ScTiRh4Ge4 (Cmmm)

This crystal was modelled from ScRh2Ge2 (I4/mmm) by replacing 50% of the Sc by Ti in an ordered pattern.

The geometry is from r2SCAN (our DFT code, 500 eV cutoff) under symmetry constraints. Values from the hybrid HSE06 (our DFT code) and PBEsol (our DFT code) follow a separate relaxation.

Computing times, on virtual CPUs of a shared Intel Xeon server
Method | k-points | One run
r2SCAN (our DFT code) | 6×7×7 | 2.6 min on 2 CPUs
PBEsol (our DFT code) | 6×7×7 | 2.6 min on 1 CPU
TM (VASP) | 6×7×7 | not given
r2SCAN+SOC (our DFT code) | 6×7×7 | 5.9 min on 4 CPUs
HSE06 (our DFT code) | 6×7×7 | 1.9 min on 16 CPUs
One run is the wall time to compute the 10-atom cell from scratch, at fixed geometry with those k-points, plus any analysis of its bands, orbitals and charges, which differs between methods.

HSE06 tends to make a metal's bands too wide and its moments too large, so a GGA is often nearer to measurement. The density of states is a broadened average over interpolated bands, and can be 20% or more from the value at the Fermi level itself.

Formation energy (eV/atom): r2SCAN gives −0.640, HSE06 gives −0.768, PBEsol gives −0.632
Volume per atom (Å³): r2SCAN gives 16.21, HSE06 gives 16.06, PBEsol gives 15.99
Bulk modulus (GPa): PBEsol gives 164
Density of states within 0.4 eV of E_F (states/eV per atom): r2SCAN gives 0.55, HSE06 gives 0.39, PBEsol gives 0.57
Shear modulus (GPa): PBEsol gives 51
Debye temperature from elasticity (K): PBEsol gives 329

It has no band gap in r2SCAN, and the states at the Fermi level are mainly Ti d and Rh d. It has none in HSE06 either.

At 0 K, r2SCAN finds no imaginary vibration at the zone centre, though the machine-learned potential PET-OMAD-S finds a vibration that is very soft or unstable.

data_ScTiRh4Ge4
_symmetry_space_group_name_H-M 'Cmmm'
_symmetry_Int_Tables_number 65
_cell_length_a 5.644
_cell_length_b 10.171
_cell_length_c 5.648
_cell_angle_alpha 90
_cell_angle_beta 90
_cell_angle_gamma 90
loop_
_atom_site_label
_atom_site_fract_x
_atom_site_fract_y
_atom_site_fract_z
Ti1 0 0 0
Sc1 0 0.5 0.5
Ge1 0 0.3834 0
Ge2 0 0.1179 0.5
Rh1 0.25 0.25 0.2479